Relaxed structures: InAlPSb

Biaxial strain was applied to InAlPSb in the (001) plane. Positive strain is tensile. Indices refer to the conventional cell of the ordered crystal (P21/m). The atoms and the rest of the lattice relaxed, so that the only stress is the imposed one.

InAlPSb (P21/m), relaxed in HSE06:
{"group": "P2_1/m", "cell": {"a": 3.763, "b": 4.99, "c": 9.744, "beta": 96.06}, "sites": [["Al", "2e", 0.3228, 0.25, 0.5624], ["In", "2e", 0.1617, 0.75, 0.8583], ["P", "2e", 0.2163, 0.75, 0.5882], ["Sb", "2e", 0.2966, 0.75, 0.1665]]}

InAlPSb (P21/m), relaxed in HSE12s:
{"group": "P2_1/m", "cell": {"a": 3.77, "b": 4.984, "c": 9.727, "beta": 96.24}, "sites": [["Al", "2e", 0.3241, 0.25, 0.5625], ["In", "2e", 0.1585, 0.75, 0.8573], ["P", "2e", 0.2159, 0.75, 0.5875], ["Sb", "2e", 0.2971, 0.75, 0.1656]]}

InAlPSb (P21/m), -2% biaxial strain in the (001) plane, relaxed in r2SCAN:
{"group": "P2_1/m", "cell": {"a": 3.733, "b": 4.871, "c": 9.933, "beta": 96.21}, "sites": [["Al", "2e", 0.3333, 0.25, 0.5625], ["In", "2e", 0.1854, 0.75, 0.8605], ["P", "2e", 0.2094, 0.75, 0.5884], ["Sb", "2e", 0.2981, 0.75, 0.1657]]}

InAlPSb (P21/m), -2% biaxial strain in the (001) plane, relaxed in PBEsol:
{"group": "P2_1/m", "cell": {"a": 3.595, "b": 4.851, "c": 9.842, "beta": 91.88}, "sites": [["Al", "2e", 0.2965, 0.25, 0.559], ["In", "2e", 0.2466, 0.75, 0.8731], ["P", "2e", 0.2155, 0.75, 0.601], ["Sb", "2e", 0.2584, 0.75, 0.1782]]}

InAlPSb (P21/m), -2% biaxial strain in the (001) plane, relaxed in HSE06:
{"group": "P2_1/m", "cell": {"a": 3.685, "b": 4.888, "c": 9.84, "beta": 94.77}, "sites": [["Al", "2e", 0.3231, 0.25, 0.561], ["In", "2e", 0.2001, 0.75, 0.8645], ["P", "2e", 0.209, 0.75, 0.5925], ["Sb", "2e", 0.2854, 0.75, 0.1697]]}

InAlPSb (P21/m), -2% biaxial strain in the (001) plane, relaxed in HSE12s:
{"group": "P2_1/m", "cell": {"a": 3.693, "b": 4.882, "c": 9.829, "beta": 95.13}, "sites": [["Al", "2e", 0.3258, 0.25, 0.5614], ["In", "2e", 0.1933, 0.75, 0.863], ["P", "2e", 0.2086, 0.75, 0.5913], ["Sb", "2e", 0.2884, 0.75, 0.1682]]}

InAlPSb (P21/m), -1% biaxial strain in the (001) plane, relaxed in r2SCAN:
{"group": "P2_1/m", "cell": {"a": 3.771, "b": 4.921, "c": 9.871, "beta": 96.61}, "sites": [["Al", "2e", 0.3317, 0.25, 0.5629], ["In", "2e", 0.1724, 0.75, 0.8582], ["P", "2e", 0.2126, 0.75, 0.5868], ["Sb", "2e", 0.3017, 0.75, 0.1651]]}

InAlPSb (P21/m), -1% biaxial strain in the (001) plane, relaxed in PBEsol:
{"group": "P2_1/m", "cell": {"a": 3.632, "b": 4.901, "c": 9.801, "beta": 92.45}, "sites": [["Al", "2e", 0.302, 0.25, 0.5609], ["In", "2e", 0.2421, 0.75, 0.87], ["P", "2e", 0.2144, 0.75, 0.5978], ["Sb", "2e", 0.2617, 0.75, 0.1763]]}

InAlPSb (P21/m), -1% biaxial strain in the (001) plane, relaxed in HSE06:
{"group": "P2_1/m", "cell": {"a": 3.724, "b": 4.938, "c": 9.797, "beta": 95.46}, "sites": [["Al", "2e", 0.3235, 0.25, 0.5618], ["In", "2e", 0.1808, 0.75, 0.8614], ["P", "2e", 0.2126, 0.75, 0.5902], ["Sb", "2e", 0.2918, 0.75, 0.168]]}

InAlPSb (P21/m), -1% biaxial strain in the (001) plane, relaxed in HSE12s:
{"group": "P2_1/m", "cell": {"a": 3.732, "b": 4.932, "c": 9.784, "beta": 95.77}, "sites": [["Al", "2e", 0.3254, 0.25, 0.5619], ["In", "2e", 0.1758, 0.75, 0.86], ["P", "2e", 0.2123, 0.75, 0.5894], ["Sb", "2e", 0.2935, 0.75, 0.1666]]}

InAlPSb (P21/m), +1% biaxial strain in the (001) plane, relaxed in r2SCAN:
{"group": "P2_1/m", "cell": {"a": 3.849, "b": 5.02, "c": 9.735, "beta": 97.26}, "sites": [["Al", "2e", 0.3266, 0.25, 0.5632], ["In", "2e", 0.1368, 0.75, 0.8534], ["P", "2e", 0.2192, 0.75, 0.5842], ["Sb", "2e", 0.3074, 0.75, 0.1636]]}

InAlPSb (P21/m), +1% biaxial strain in the (001) plane, relaxed in PBEsol:
{"group": "P2_1/m", "cell": {"a": 3.705, "b": 5.0, "c": 9.727, "beta": 93.91}, "sites": [["Al", "2e", 0.31, 0.25, 0.5635], ["In", "2e", 0.2211, 0.75, 0.8644], ["P", "2e", 0.2157, 0.75, 0.592], ["Sb", "2e", 0.2716, 0.75, 0.1733]]}

InAlPSb (P21/m), +1% biaxial strain in the (001) plane, relaxed in HSE06:
{"group": "P2_1/m", "cell": {"a": 3.8, "b": 5.038, "c": 9.682, "beta": 96.51}, "sites": [["Al", "2e", 0.3207, 0.25, 0.5629], ["In", "2e", 0.1401, 0.75, 0.8555], ["P", "2e", 0.2201, 0.75, 0.5866], ["Sb", "2e", 0.3007, 0.75, 0.165]]}

InAlPSb (P21/m), +1% biaxial strain in the (001) plane, relaxed in HSE12s:
{"group": "P2_1/m", "cell": {"a": 3.809, "b": 5.032, "c": 9.661, "beta": 96.65}, "sites": [["Al", "2e", 0.3217, 0.25, 0.5631], ["In", "2e", 0.1372, 0.75, 0.8546], ["P", "2e", 0.2196, 0.75, 0.5861], ["Sb", "2e", 0.3006, 0.75, 0.1642]]}

InAlPSb (P21/m), +2% biaxial strain in the (001) plane, relaxed in r2SCAN:
{"group": "P2_1/m", "cell": {"a": 3.886, "b": 5.07, "c": 9.642, "beta": 97.52}, "sites": [["Al", "2e", 0.3231, 0.25, 0.5638], ["In", "2e", 0.113, 0.75, 0.8505], ["P", "2e", 0.2231, 0.75, 0.583], ["Sb", "2e", 0.3097, 0.75, 0.1621]]}

InAlPSb (P21/m), +2% biaxial strain in the (001) plane, relaxed in PBEsol:
{"group": "P2_1/m", "cell": {"a": 3.742, "b": 5.049, "c": 9.706, "beta": 95.73}, "sites": [["Al", "2e", 0.3162, 0.25, 0.5641], ["In", "2e", 0.1673, 0.75, 0.8588], ["P", "2e", 0.2207, 0.75, 0.5888], ["Sb", "2e", 0.295, 0.75, 0.1685]]}

InAlPSb (P21/m), +2% biaxial strain in the (001) plane, relaxed in HSE06:
{"group": "P2_1/m", "cell": {"a": 3.837, "b": 5.088, "c": 9.608, "beta": 96.9}, "sites": [["Al", "2e", 0.318, 0.25, 0.5637], ["In", "2e", 0.1191, 0.75, 0.8525], ["P", "2e", 0.2241, 0.75, 0.5851], ["Sb", "2e", 0.3028, 0.75, 0.1635]]}

InAlPSb (P21/m), +2% biaxial strain in the (001) plane, relaxed in HSE12s:
{"group": "P2_1/m", "cell": {"a": 3.845, "b": 5.082, "c": 9.585, "beta": 97.02}, "sites": [["Al", "2e", 0.3189, 0.25, 0.5638], ["In", "2e", 0.1175, 0.75, 0.8517], ["P", "2e", 0.2236, 0.75, 0.5845], ["Sb", "2e", 0.3015, 0.75, 0.163]]}

InAlPSb (P21/m), +2% biaxial strain in the (001) plane, other dimensions held, relaxed in r2SCAN:
{"group": "P2_1/m", "cell": {"a": 3.886, "b": 5.07, "c": 9.81, "beta": 97.02}, "sites": [["Al", "2e", 0.3254, 0.25, 0.5627], ["In", "2e", 0.1288, 0.75, 0.8522], ["P", "2e", 0.2187, 0.75, 0.583], ["Sb", "2e", 0.3097, 0.75, 0.1635]]}

InAlPSb (P21/m), +2% biaxial strain in the (001) plane, other dimensions held, relaxed in PBEsol:
{"group": "P2_1/m", "cell": {"a": 3.742, "b": 5.049, "c": 9.765, "beta": 93.33}, "sites": [["Al", "2e", 0.3067, 0.25, 0.5631], ["In", "2e", 0.2149, 0.75, 0.8631], ["P", "2e", 0.2151, 0.75, 0.5907], ["Sb", "2e", 0.276, 0.75, 0.1735]]}

InAlPSb (P21/m), +2% biaxial strain in the (001) plane, other dimensions held, relaxed in HSE06:
{"group": "P2_1/m", "cell": {"a": 3.837, "b": 5.088, "c": 9.752, "beta": 96.16}, "sites": [["Al", "2e", 0.3192, 0.25, 0.5624], ["In", "2e", 0.1319, 0.75, 0.8543], ["P", "2e", 0.2193, 0.75, 0.5855], ["Sb", "2e", 0.3037, 0.75, 0.1646]]}

InAlPSb (P21/m), +2% biaxial strain in the (001) plane, other dimensions held, relaxed in HSE12s:
{"group": "P2_1/m", "cell": {"a": 3.846, "b": 5.082, "c": 9.733, "beta": 96.32}, "sites": [["Al", "2e", 0.3202, 0.25, 0.5625], ["In", "2e", 0.1302, 0.75, 0.8535], ["P", "2e", 0.219, 0.75, 0.5849], ["Sb", "2e", 0.3029, 0.75, 0.164]]}
